Relaxed structures: Ba3ZrTi2O9

In Ba3ZrTi2O9, every Ti atom was replaced by Nb or Sn. Each began in the structure of Ba3ZrTi2O9, and the atoms and the lattice relaxed within its symmetry.

Ba3ZrTi2O9 (Cmm2), relaxed in PBE (SIESTA):
{"group": "Cmm2", "cell": {"a": 5.752, "b": 17.259, "c": 4.216}, "sites": [["Ba", "2b", 0, 0.5, 0.0038], ["Ba", "4e", 0, 0.1694, 0.0101], ["O", "2a", 0, 0, 0.9918], ["O", "4c", 0.25, 0.25, 0.4833], ["O", "4e", 0, 0.3314, 0.9635], ["O", "8f", 0.2407, 0.4132, 0.4854], ["Ti", "4e", 0, 0.3315, 0.5327], ["Zr", "2a", 0, 0, 0.497]]}

Ba3ZrNb2O9 (Cmmm), relaxed in PBEsol (VASP):
{"group": "Cmmm", "cell": {"a": 5.808, "b": 17.418, "c": 4.111}, "sites": [["Ba", "2c", 0, 0.5, 0.5], ["Ba", "4j", 0, 0.1671, 0.5], ["Nb", "4i", 0, 0.3314, 0], ["O", "2d", 0, 0, 0.5], ["O", "4e", 0.25, 0.25, 0], ["O", "4j", 0, 0.3319, 0.5], ["O", "8p", 0.2452, 0.4143, 0], ["Zr", "2a", 0, 0, 0]]}

Ba3ZrNb2O9 (Cmmm), relaxed in PBE (SIESTA):
{"group": "Cmmm", "cell": {"a": 5.881, "b": 17.638, "c": 4.163}, "sites": [["Ba", "2c", 0, 0.5, 0.5], ["Ba", "4j", 0, 0.1671, 0.5], ["Nb", "4i", 0, 0.3315, 0], ["O", "2d", 0, 0, 0.5], ["O", "4e", 0.25, 0.25, 0], ["O", "4j", 0, 0.3319, 0.5], ["O", "8p", 0.2455, 0.4144, 0], ["Zr", "2a", 0, 0, 0]]}

Ba3ZrSn2O9 (Cmmm), relaxed in r2SCAN (VASP):
{"group": "Cmmm", "cell": {"a": 5.872, "b": 17.616, "c": 4.173}, "sites": [["Ba", "2c", 0, 0.5, 0.5], ["Ba", "4j", 0, 0.1683, 0.5], ["O", "2d", 0, 0, 0.5], ["O", "4e", 0.25, 0.25, 0], ["O", "4j", 0, 0.3328, 0.5], ["O", "8p", 0.2478, 0.4159, 0], ["Sn", "4i", 0, 0.3331, 0], ["Zr", "2a", 0, 0, 0]]}

Ba3ZrSn2O9 (Cmmm), relaxed in PBEsol (VASP):
{"group": "Cmmm", "cell": {"a": 5.849, "b": 17.546, "c": 4.159}, "sites": [["Ba", "2c", 0, 0.5, 0.5], ["Ba", "4j", 0, 0.1683, 0.5], ["O", "2d", 0, 0, 0.5], ["O", "4e", 0.25, 0.25, 0], ["O", "4j", 0, 0.333, 0.5], ["O", "8p", 0.2485, 0.4162, 0], ["Sn", "4i", 0, 0.3334, 0], ["Zr", "2a", 0, 0, 0]]}

Ba3ZrSn2O9 (Cmmm), relaxed in PBE (SIESTA):
{"group": "Cmmm", "cell": {"a": 5.949, "b": 17.849, "c": 4.226}, "sites": [["Ba", "2c", 0, 0.5, 0.5], ["Ba", "4j", 0, 0.1689, 0.5], ["O", "2d", 0, 0, 0.5], ["O", "4e", 0.25, 0.25, 0], ["O", "4j", 0, 0.3335, 0.5], ["O", "8p", 0.25, 0.0831, 0], ["Sn", "4i", 0, 0.3342, 0], ["Zr", "2a", 0, 0, 0]]}

Ba3ZrSn2O9 (Cmmm), held on the lattice of Ba3ZrTi2O9, relaxed in r2SCAN (VASP):
{"group": "Cmmm", "cell": {"a": 5.719, "b": 17.161, "c": 4.172}, "sites": [["Ba", "2c", 0, 0.5, 0.5], ["Ba", "4j", 0, 0.1678, 0.5], ["O", "2d", 0, 0, 0.5], ["O", "4e", 0.25, 0.25, 0], ["O", "4j", 0, 0.3328, 0.5], ["O", "8p", 0.2476, 0.4157, 0], ["Sn", "4i", 0, 0.3328, 0], ["Zr", "2a", 0, 0, 0]]}

Ba3ZrSn2O9 (Cmmm), held on the lattice of Ba3ZrTi2O9, relaxed in PBEsol (VASP):
{"group": "Cmmm", "cell": {"a": 5.684, "b": 17.056, "c": 4.141}, "sites": [["Ba", "2c", 0, 0.5, 0.5], ["Ba", "4j", 0, 0.1678, 0.5], ["O", "2d", 0, 0, 0.5], ["O", "4e", 0.25, 0.25, 0], ["O", "4j", 0, 0.333, 0.5], ["O", "8p", 0.2482, 0.416, 0], ["Sn", "4i", 0, 0.3329, 0], ["Zr", "2a", 0, 0, 0]]}

Ba3ZrSn2O9 (Cmmm), held on the lattice of Ba3ZrTi2O9, relaxed in PBE (SIESTA):
{"group": "Cmmm", "cell": {"a": 5.752, "b": 17.258, "c": 4.216}, "sites": [["Ba", "2c", 0, 0.5, 0.5], ["Ba", "4j", 0, 0.1681, 0.5], ["O", "2d", 0, 0, 0.5], ["O", "4e", 0.25, 0.25, 0], ["O", "4j", 0, 0.3336, 0.5], ["O", "8p", 0.2496, 0.4166, 0], ["Sn", "4i", 0, 0.3336, 0], ["Zr", "2a", 0, 0, 0]]}
